Computed properties of Pb2CdZnSe4 (Pmmm)

The starting structure is that of PbCdTe2 (P4/mmm), with Te replaced by Se and half of the Cd replaced by Zn in one ordered arrangement.

Method
Structure relaxed by r2SCAN in the program VASP. Relaxed separately: PBEsol (VASP), the machine-learned potential MACE-MPA-0 and vdW-DF2 (VASP).

Computing times, on virtual CPUs of a shared Intel Xeon server
Method | k-points | One run
r2SCAN (VASP) | 10×7×5 | not given
r2SCAN (GPAW) | 10×7×5 | 3.9 min on 8 CPUs
PBEsol (VASP) | 10×7×5 | not given
vdW-DF2 (VASP) | 10×7×5 | not given
revTPSS (VASP) | 10×7×5 | not given
HSE06 (VASP) | 8×6×4 | not given
MACE-MPA-0 | n/a | under 1 s on 1 CPU
One run is the wall time to compute the 8-atom cell from scratch, at fixed geometry with those k-points, plus any analysis of its bands, orbitals and charges, which differs between methods. HSE06 (VASP) takes its exact exchange from every second k-point along each axis.

A machine-learned potential finds that this structure, once disturbed, distorts and gains at least 88 meV per atom. vdW-DF2 is the second nonlocal van der Waals functional, made for molecules. The density of states is a broadened average over interpolated bands, and can be 20% or more from the value at the Fermi level itself.

Structure
{"space_group": "Pmmm (No. 47)", "abc_angstrom": [4.139, 5.878, 8.357], "angles": [90, 90, 90], "sites": [["Zn", "1a", 0, 0, 0], ["Se", "1e", 0, 0.5, 0], ["Se", "2s", 0.5, 0, 0.2312], ["Se", "1g", 0, 0.5, 0.5], ["Cd", "1c", 0, 0, 0.5], ["Pb", "2t", 0.5, 0.5, 0.2464]]}

Properties
Property | r2SCAN | PBEsol | MACE-MPA-0 | vdW-DF2
Formation energy (eV/atom) | −0.515 | −0.386 | −0.420 | −0.465
Volume per atom (Å³) | 25.42 | 24.60 | 25.93 | 29.03
Density of states at E_F (states/eV per atom) | 0.17 | 0.20 | n/a | 0.26

It has no band gap in r2SCAN, and the states at the Fermi level are mainly Se p and Pb s. It has none in HSE06 either.

Stability
At 0 K, MACE-MPA-0 finds it unstable, with imaginary vibration at the zone centre (down to 96i cm⁻¹).